Relaxed structures: Ga2Si2O7

In Ga2Si2O7, every O atom was replaced by S or Se. Each began in the structure of Ga2Si2O7, and the atoms and the lattice relaxed within its symmetry.

Ga2Si2O7 (C2/m), relaxed in SCAN (VASP):
{"group": "C2/m", "cell": {"a": 6.226, "b": 8.09, "c": 4.66, "beta": 104.49}, "sites": [["Ga", "4g", 0, 0.3104, 0], ["O", "2c", 0, 0, 0.5], ["O", "4i", 0.0919, 0.5, 0.2715], ["O", "8j", 0.2324, 0.1667, 0.2096], ["Si", "4i", 0.2273, 0, 0.4048]]}

Ga2Si2S7 (C2/m), unstable to distortion according to a learned potential, relaxed in PBEsol (VASP):
{"group": "C2/m", "cell": {"a": 9.287, "b": 9.47, "c": 6.038, "beta": 118.37}, "sites": [["Ga", "4g", 0, 0.3123, 0], ["S", "2c", 0, 0, 0.5], ["S", "4i", 0.062, 0.5, 0.2901], ["S", "8j", 0.2257, 0.1801, 0.2119], ["Si", "4i", 0.1896, 0, 0.392]]}

Ga2Si2S7 (C2/m), unstable to distortion according to a learned potential, relaxed in SCAN (VASP):
{"group": "C2/m", "cell": {"a": 9.289, "b": 9.563, "c": 6.054, "beta": 117.93}, "sites": [["Ga", "4g", 0, 0.3124, 0], ["S", "2c", 0, 0, 0.5], ["S", "4i", 0.0681, 0.5, 0.2881], ["S", "8j", 0.222, 0.1776, 0.2115], ["Si", "4i", 0.1884, 0, 0.3915]]}

Ga2Si2Se7 (C2/m), unstable to distortion according to a learned potential, relaxed in PBEsol (VASP):
{"group": "C2/m", "cell": {"a": 10.069, "b": 9.85, "c": 6.462, "beta": 121.24}, "sites": [["Ga", "4g", 0, 0.3155, 0], ["Se", "2c", 0, 0, 0.5], ["Se", "4i", 0.0489, 0.5, 0.2944], ["Se", "8j", 0.2315, 0.1863, 0.213], ["Si", "4i", 0.187, 0, 0.3873]]}

Ga2Si2Se7 (C2/m), unstable to distortion according to a learned potential, relaxed in SCAN (VASP):
{"group": "C2/m", "cell": {"a": 10.054, "b": 9.993, "c": 6.459, "beta": 120.05}, "sites": [["Ga", "4g", 0, 0.3134, 0], ["Se", "2c", 0, 0, 0.5], ["Se", "4i", 0.0588, 0.5, 0.2926], ["Se", "8j", 0.2258, 0.1818, 0.2104], ["Si", "4i", 0.186, 0, 0.3886]]}
